Crystal record: Sc5PSe4 (I4/m)

The starting structure is a calculated one from the Alexandria database (agm003659753).

We optimised the atoms and lattice with plane-wave r2SCAN in our DFT code, keeping the symmetry. We then ran the hybrid HSE06 (our DFT code) on the result. For comparison we relaxed it with PBEsol (our DFT code) and the machine-learned potential PET-OMAD-S.

Computing times, on virtual CPUs of a shared AMD EPYC server
Method | k-points | One run
r2SCAN (our DFT code) | 7×7×7 | 97 s on 1 CPU
r2SCAN (VASP) | 7×7×7 | not given
PBEsol (our DFT code) | 7×7×7 | 54 s on 1 CPU
HSE06 (our DFT code) | 7×7×7 | 2.8 min on 12 CPUs
HSE03 (our DFT code) | 7×7×7 | 66 s on 12 CPUs
PET-OMAD-S | n/a | under 1 s on 1 CPU
One run is the wall time to compute the 10-atom cell from scratch, at fixed geometry with those k-points, plus any analysis of its bands, orbitals and charges, which differs between methods.

The formation energy's elemental references include orthorhombic P. HSE06 tends to make a metal's bands too wide and its moments too large, so a GGA is often nearer to measurement. The density of states is a broadened average over interpolated bands, and can be 20% or more from the value at the Fermi level itself.

Property | Method and value
Formation energy (eV/atom) | r2SCAN gives −1.858, PBEsol gives −1.705, PET-OMAD-S gives −1.719
Volume per atom (Å³) | r2SCAN gives 20.15, PBEsol gives 19.38, PET-OMAD-S gives 19.35
Bulk modulus (GPa) | PBEsol gives 90, PET-OMAD-S gives 89
Density of states at E_F (states/eV per atom) | r2SCAN gives 0.46, HSE06 gives 0.35, PBEsol gives 0.50
Shear modulus (GPa) | PBEsol gives 49, PET-OMAD-S gives 48
Debye temperature from elasticity (K) | PBEsol gives 388, PET-OMAD-S gives 385
Highest phonon at Γ (cm⁻¹) | PBEsol gives 381, PET-OMAD-S gives 373

It has no band gap in r2SCAN, and the states at the Fermi level are mainly Sc d. It has none in HSE06 or HSE03 either.

At 0 K, PBEsol finds no imaginary vibration at the zone centre.

data_Sc5PSe4
_symmetry_space_group_name_H-M 'I4/m'
_symmetry_Int_Tables_number 87
_cell_length_a 8.624
_cell_length_b 8.624
_cell_length_c 5.419
_cell_angle_alpha 90
_cell_angle_beta 90
_cell_angle_gamma 90
loop_
_atom_site_label
_atom_site_fract_x
_atom_site_fract_y
_atom_site_fract_z
P1 0 0 0.5
Sc1 0 0 0
Sc2 0.4072 0.2233 0
Se1 0.0955 0.3031 0